Relaxed structures: Nb3CrC2N2

In Nb3CrC2N2, the spins of the Cr atoms were started parallel, alternating in sign from one plane of Cr to the next, or absent. The atoms, the lattice and the sizes of the moments relaxed in each state.

Nb3CrC2N2 (P3m1), spins ferromagnetic, relaxed in PBEsol (VASP):
{"group": "P3m1", "cell": {"a": 2.984, "c": 10.529}, "sites": [["C", "1b", "1/3", "2/3", 0.0021], ["C", "1b", "1/3", "2/3", 0.2666], ["Cr", "1a", 0, 0, 0.3681], ["N", "1b", "1/3", "2/3", 0.4933], ["N", "1b", "1/3", "2/3", 0.7431], ["Nb", "1a", 0, 0, 0.8785], ["Nb", "1c", "2/3", "1/3", 0.1329], ["Nb", "1c", "2/3", "1/3", 0.6154]]}

Nb3CrC2N2 (P3m1), spins alternating (0001) planes, relaxed in PBEsol (VASP):
{"group": "P3m1", "cell": {"a": 2.985, "c": 10.53}, "sites": [["C", "1c", "2/3", "1/3", 0.7333], ["C", "1c", "2/3", "1/3", 0.998], ["Cr", "1a", 0, 0, 0.6319], ["N", "1c", "2/3", "1/3", 0.2569], ["N", "1c", "2/3", "1/3", 0.5066], ["Nb", "1a", 0, 0, 0.1216], ["Nb", "1b", "1/3", "2/3", 0.3846], ["Nb", "1b", "1/3", "2/3", 0.867]]}

Nb3CrC2N2 (started in P3m1), spins alternating (10-10) planes, relaxed in PBEsol (VASP):
{"group": "Cm", "cell": {"a": 5.129, "b": 2.964, "c": 10.603, "beta": 90.17}, "sites": [["C", "2a", 0.1646, 0.5, 0.7343], ["C", "2a", 0.1662, 0.5, 0.9982], ["Cr", "2a", 0.4986, 0.5, 0.6282], ["N", "2a", 0.1677, 0.5, 0.2566], ["N", "2a", 0.1691, 0.5, 0.5086], ["Nb", "2a", 0.0002, 0, 0.1214], ["Nb", "2a", 0.3321, 0, 0.8691], ["Nb", "2a", 0.3349, 0, 0.3836]]}

Nb3CrC2N2 (P3m1), no spin, relaxed in PBEsol (VASP):
{"group": "P3m1", "cell": {"a": 2.957, "c": 10.616}, "sites": [["C", "1b", "1/3", "2/3", 0.0018], ["C", "1b", "1/3", "2/3", 0.266], ["Cr", "1a", 0, 0, 0.372], ["N", "1b", "1/3", "2/3", 0.4911], ["N", "1b", "1/3", "2/3", 0.7434], ["Nb", "1a", 0, 0, 0.8786], ["Nb", "1c", "2/3", "1/3", 0.1307], ["Nb", "1c", "2/3", "1/3", 0.6165]]}
